Ge4AsP3Se4 (P1)

Ge4AsP3Se4 was derived from GeAsSe (C2/m) by replacing 75% of the As by P in an ordered pattern.

How was it computed?
Structure relaxed by r2SCAN+D3(BJ) in our DFT code. Also run on that structure: LDA (VASP). Relaxed separately: the hybrid HSE06+D3(BJ) (VASP) and rVV10 (our DFT code).

Computing times, on virtual CPUs of a shared AMD EPYC server
Method | k-points | One run
r2SCAN+D3(BJ) (our DFT code) | 6×5×5 | 2.1 min on 2 CPUs
rVV10 (our DFT code) | 6×5×5 | 2.5 min on 1 CPU
LDA (VASP) | 6×5×5 | not given
r2SCAN (our DFT code) | 6×5×5 | 83 s on 2 CPUs
HSE06+D3(BJ) (VASP) | 3×2×2 | not given
One run is the wall time to compute the 12-atom cell from scratch, at fixed geometry with those k-points, plus any analysis of its bands, orbitals and charges, which differs between methods. Semilocal runs correct the energies, forces and stresses of HSE06+D3(BJ) (VASP) for a coarse k-mesh, and a single run's time leaves them out.

The formation energy's elemental references include orthorhombic P. HSE06+D3(BJ) (VASP): In tests on layered crystals, this functional made a layer's own lattice about 1% too small, and put the layers about 3% too close. The HSE06+D3(BJ) k-mesh is coarse, which can put its gap about 0.05 eV off.

Where are the atoms?
The crystal is triclinic (P1). Its primitive cell in POSCAR format:
Ge4AsP3Se4
1.0
-5.787 1.8711 0.0315
-0.0014 7.4795 -0.0002
0.5818 3.7398 -6.6375
Ge P As Se
4 3 1 4
Direct
0.905 0.1728 0.7084
0.9057 0.6661 0.7087
0.098 0.8308 0.2898
0.0974 0.3311 0.2887
0.1815 0.6601 0.0893
0.1772 0.1638 0.0834
0.826 0.3366 0.9138
0.8046 0.8381 0.9219
0.7079 0.3835 0.3805
0.7082 0.8819 0.3809
0.2948 0.6184 0.6179
0.2938 0.1169 0.6167

What does the calculation predict?
Property | r2SCAN+D3(BJ) | HSE06+D3(BJ) | rVV10 | LDA
Band gap (eV) | 0.67 | 1.02 | 0.09 | 0.24
Formation energy (eV/atom) | −0.115 | −0.112 | −0.071 | n/a
Volume per atom (Å³) | 23.93 | 22.22 | 24.85 | n/a

In r2SCAN+D3(BJ) the gap is indirect; the valence edge is mainly Se p; the conduction edge is mainly Se p and Ge s.

What is known of its stability?
At 0 K, r2SCAN+D3(BJ) finds no imaginary vibration at the zone centre. Its r2SCAN+D3(BJ) energy of mixing from GeAsSe and GePSe in the C2/m structure is +3 meV/atom.